Relaxed structures: ZrTiO4

In ZrTiO4, a fraction x of the Zr atoms was replaced by Hf. Every composition used one cell of 12 atoms with 2 of these sites, and the atoms and the lattice relaxed.

HfZrTi2O8 (C222), relaxed in LDA (VASP) (doubtful):
{"group": "C222", "cell": {"a": 5.453, "b": 10.012, "c": 5.453}, "sites": [["Hf", "2b", 0, 0.5, 0], ["O", "4g", 0, 0.2871, 0], ["O", "4h", 0, 0.2147, 0.5], ["O", "8l", 0.2493, 0.4449, 0.7515], ["Ti", "4k", 0.25, 0.25, 0.7505], ["Zr", "2d", 0, 0, 0.5]]}
